Relaxed structures: TaTi3Si4

A uniaxial stress strained TaTi3Si4 along [001]. Positive strain is tensile. Indices refer to the conventional cell of the ordered crystal (Pmmm). The atoms and the rest of the lattice relaxed, so that the only stress is the imposed one.

TaTi3Si4 (Pmmm), -2% uniaxial strain along [001], relaxed in PBEsol (VASP):
{"group": "Pmmm", "cell": {"a": 3.586, "b": 4.371, "c": 7.39}, "sites": [["Si", "2r", 0, 0.5, 0.2507], ["Si", "2s", 0.5, 0, 0.2552], ["Ta", "1a", 0, 0, 0], ["Ti", "1c", 0, 0, 0.5], ["Ti", "1f", 0.5, 0.5, 0], ["Ti", "1h", 0.5, 0.5, 0.5]]}

TaTi3Si4 (Pmmm), -3% uniaxial strain along [001], relaxed in PBEsol (VASP):
{"group": "Pmmm", "cell": {"a": 3.603, "b": 4.391, "c": 7.314}, "sites": [["Si", "2r", 0, 0.5, 0.2507], ["Si", "2s", 0.5, 0, 0.2553], ["Ta", "1a", 0, 0, 0], ["Ti", "1c", 0, 0, 0.5], ["Ti", "1f", 0.5, 0.5, 0], ["Ti", "1h", 0.5, 0.5, 0.5]]}

TaTi3Si4 (Pmmm), -3% uniaxial strain along [001], other dimensions held, relaxed in PBEsol (VASP):
{"group": "Pmmm", "cell": {"a": 3.552, "b": 4.332, "c": 7.314}, "sites": [["Si", "2r", 0, 0.5, 0.2511], ["Si", "2s", 0.5, 0, 0.2557], ["Ta", "1a", 0, 0, 0], ["Ti", "1c", 0, 0, 0.5], ["Ti", "1f", 0.5, 0.5, 0], ["Ti", "1h", 0.5, 0.5, 0.5]]}
